Relaxed structures: Zn4TeSe3

One point defect at a time was put into Zn4TeSe3: Zn-on-Se antisite; Te-on-Se antisite. The perfect cell has 32 atoms. Its lattice was held, and the atoms relaxed.

Zn4TeSe3 (P-43m), relaxed in PBE (VASP):
{"group": "P-43m", "cell": {"a": 5.851}, "sites": [["Se", "3d", 0, 0, 0.5], ["Te", "1b", 0.5, 0.5, 0.5], ["Zn", "4e", 0.2414, 0.2414, 0.7586]]}

A neutral Zn-on-Se antisite in Zn4TeSe3 (P-43m), 32-atom cell, relaxed in PBE (VASP) (doubtful: the result may have an error that comes from the set-up or the analysis):
{"group": "I-42m", "cell": {"a": 11.703, "c": 11.703}, "sites": [["Se", "2b", 0, 0, 0.5], ["Se", "4c", 0, 0.5, 0], ["Se", "16j", 0.0024, 0.2543, 0.7342], ["Te", "8i", 0.2253, 0.2253, 0.0066], ["Zn", "2a", 0, 0, 0], ["Zn", "8i", 0.0955, 0.0955, 0.1664], ["Zn", "8i", 0.1319, 0.1319, 0.6151], ["Zn", "16j", 0.1162, 0.3714, 0.8746]]}

A neutral Te-on-Se antisite in Zn4TeSe3 (P-43m), 32-atom cell, relaxed in PBE (VASP):
{"group": "I-42m", "cell": {"a": 11.703, "c": 11.703}, "sites": [["Se", "2b", 0, 0, 0.5], ["Se", "4c", 0, 0.5, 0], ["Se", "16j", 0.0001, 0.252, 0.7478], ["Te", "2a", 0, 0, 0], ["Te", "8i", 0.2485, 0.2485, 0.4998], ["Zn", "8i", 0.12, 0.12, 0.629], ["Zn", "8i", 0.1268, 0.1268, 0.1365], ["Zn", "16j", 0.1195, 0.3792, 0.8717]]}
